Relaxed structures: MgZrRhAl

In MgZrRhAl, every Mg atom was replaced by Ca, Sr or Ba. Each began in the structure of MgZrRhAl, and the atoms and the lattice relaxed within its symmetry.

MgZrRhAl (F-43m), relaxed in vdW-DF-cx (VASP):
{"group": "F-43m", "cell": {"a": 6.413}, "sites": [["Al", "4d", 0.25, 0.25, 0.75], ["Mg", "4a", 0, 0, 0], ["Rh", "4b", 0, 0, 0.5], ["Zr", "4c", 0.25, 0.25, 0.25]]}

MgZrRhAl (F-43m), relaxed in B3LYP (VASP):
{"group": "F-43m", "cell": {"a": 6.469}, "sites": [["Al", "4d", 0.25, 0.25, 0.75], ["Mg", "4a", 0, 0, 0], ["Rh", "4b", 0, 0, 0.5], ["Zr", "4c", 0.25, 0.25, 0.25]]}

CaZrRhAl (F-43m), relaxed in PBEsol (Quantum ESPRESSO):
{"group": "F-43m", "cell": {"a": 6.585}, "sites": [["Al", "4d", 0.25, 0.25, 0.75], ["Ca", "4a", 0, 0, 0], ["Rh", "4b", 0, 0, 0.5], ["Zr", "4c", 0.25, 0.25, 0.25]]}

CaZrRhAl (F-43m), relaxed in vdW-DF-cx (VASP):
{"group": "F-43m", "cell": {"a": 6.603}, "sites": [["Al", "4d", 0.25, 0.25, 0.75], ["Ca", "4a", 0, 0, 0], ["Rh", "4b", 0, 0, 0.5], ["Zr", "4c", 0.25, 0.25, 0.25]]}

CaZrRhAl (F-43m), relaxed in B3LYP (VASP):
{"group": "F-43m", "cell": {"a": 6.703}, "sites": [["Al", "4d", 0.25, 0.25, 0.75], ["Ca", "4a", 0, 0, 0], ["Rh", "4b", 0, 0, 0.5], ["Zr", "4c", 0.25, 0.25, 0.25]]}

CaZrRhAl (F-43m), relaxed in HSE06 (VASP):
{"group": "F-43m", "cell": {"a": 6.632}, "sites": [["Al", "4d", 0.25, 0.25, 0.75], ["Ca", "4a", 0, 0, 0], ["Rh", "4b", 0, 0, 0.5], ["Zr", "4c", 0.25, 0.25, 0.25]]}

SrZrRhAl (F-43m), unstable to distortion according to a learned potential, relaxed in PBEsol (Quantum ESPRESSO):
{"group": "F-43m", "cell": {"a": 6.735}, "sites": [["Al", "4d", 0.25, 0.25, 0.75], ["Rh", "4b", 0, 0, 0.5], ["Sr", "4a", 0, 0, 0], ["Zr", "4c", 0.25, 0.25, 0.25]]}

SrZrRhAl (F-43m), unstable to distortion according to a learned potential, relaxed in vdW-DF-cx (VASP):
{"group": "F-43m", "cell": {"a": 6.759}, "sites": [["Al", "4d", 0.25, 0.25, 0.75], ["Rh", "4b", 0, 0, 0.5], ["Sr", "4a", 0, 0, 0], ["Zr", "4c", 0.25, 0.25, 0.25]]}

SrZrRhAl (F-43m), unstable to distortion according to a learned potential, relaxed in B3LYP (VASP):
{"group": "F-43m", "cell": {"a": 6.879}, "sites": [["Al", "4d", 0.25, 0.25, 0.75], ["Rh", "4b", 0, 0, 0.5], ["Sr", "4a", 0, 0, 0], ["Zr", "4c", 0.25, 0.25, 0.25]]}

SrZrRhAl (F-43m), unstable to distortion according to a learned potential, relaxed in HSE06 (VASP):
{"group": "F-43m", "cell": {"a": 6.785}, "sites": [["Al", "4d", 0.25, 0.25, 0.75], ["Rh", "4b", 0, 0, 0.5], ["Sr", "4a", 0, 0, 0], ["Zr", "4c", 0.25, 0.25, 0.25]]}

BaZrRhAl (F-43m), unstable to distortion according to a learned potential, relaxed in PBEsol (Quantum ESPRESSO):
{"group": "F-43m", "cell": {"a": 6.876}, "sites": [["Al", "4d", 0.25, 0.25, 0.75], ["Ba", "4a", 0, 0, 0], ["Rh", "4b", 0, 0, 0.5], ["Zr", "4c", 0.25, 0.25, 0.25]]}

BaZrRhAl (F-43m), unstable to distortion according to a learned potential, relaxed in vdW-DF-cx (VASP):
{"group": "F-43m", "cell": {"a": 6.88}, "sites": [["Al", "4d", 0.25, 0.25, 0.75], ["Ba", "4a", 0, 0, 0], ["Rh", "4b", 0, 0, 0.5], ["Zr", "4c", 0.25, 0.25, 0.25]]}

BaZrRhAl (F-43m), unstable to distortion according to a learned potential, relaxed in B3LYP (VASP):
{"group": "F-43m", "cell": {"a": 7.046}, "sites": [["Al", "4d", 0.25, 0.25, 0.75], ["Ba", "4a", 0, 0, 0], ["Rh", "4b", 0, 0, 0.5], ["Zr", "4c", 0.25, 0.25, 0.25]]}

BaZrRhAl (F-43m), unstable to distortion according to a learned potential, relaxed in HSE06 (VASP):
{"group": "F-43m", "cell": {"a": 6.922}, "sites": [["Al", "4d", 0.25, 0.25, 0.75], ["Ba", "4a", 0, 0, 0], ["Rh", "4b", 0, 0, 0.5], ["Zr", "4c", 0.25, 0.25, 0.25]]}
